Nb2WAlC2 (P63mc)

Nb2WAlC2 was derived from Nb2MoAlC2 (P63mc; itself made from Nb3AlC2 by substitution) by replacing Mo by W.

How was it computed?
The geometry is from r2SCAN (our DFT code, 500 eV cutoff) under symmetry constraints. Values from PBEsol (our DFT code) follow a separate relaxation.

Computing times, on virtual CPUs of a shared AMD EPYC server
Method | k-points | One run
r2SCAN (our DFT code) | 12×12×2 | 75 s on 1 CPU
PBEsol (our DFT code) | 12×12×2 | 54 s on 1 CPU
MS2 (GPAW) | 12×12×2 | not given
HSE06 (our DFT code) | 11×11×2 | 53 s on 6 CPUs
One run is the wall time to compute the 12-atom cell from scratch, at fixed geometry with those k-points, plus any analysis of its bands, orbitals and charges, which differs between methods.

The formation energy's elemental references include diamond-cubic C. The resistivity is only the part that phonons cause in a perfect, ordered crystal, by the Boltzmann equation with harmonic phonons and no thermal expansion. In tests, half of 74 compounds measured 1.1 to 2 times r2SCAN's value, or 1.2 to 2.1 times PBEsol's, in part from their defects. A quarter measured more, carbides often several times as much, and a few about a third less than was computed. Spin-orbit coupling is left out, and can matter with W: in tests with Ta, W, Re, Ir and Pt, leaving it out put the resistivity 4 to 36% low. With a mean free path under about 3 nm a real metal's resistivity begins to saturate. That is left out, and may be why PBEsol puts titanium's and vanadium's about 25% high. Vanadium's is 60% high in r2SCAN, which makes its coupling too strong. The mean over directions is the inverse of the mean conductivity, and is near a polycrystal's value.

Where are the atoms?
Hexagonal, P63mc (No. 186), with a = 3.080 Å, c = 19.017 Å
C 2b (1/3, 2/3, 0.4318), 2b (1/3, 2/3, 0.0724)
Al 2a (0, 0, 0.2466)
Nb 2b (2/3, 1/3, 0.3654), 2a (0, 0, 0.0009)
W 2b (2/3, 1/3, 0.1329)

What is known of its stability?
At 0 K, r2SCAN finds no imaginary vibration in a supercell of 600 atoms.

What does the calculation predict?
Formation energy (eV/atom): r2SCAN gives −0.464, PBEsol gives −0.448
Volume per atom (Å³): r2SCAN gives 13.02, PBEsol gives 12.82
Resistivity from phonons at 300 K (mean over directions), in μΩ cm: r2SCAN gives 66.7, PBEsol gives 53.4
Bulk modulus (GPa): PBEsol gives 234

It has no band gap in r2SCAN, and the states at the Fermi level are mainly Nb d and W d. It has none in HSE06 either.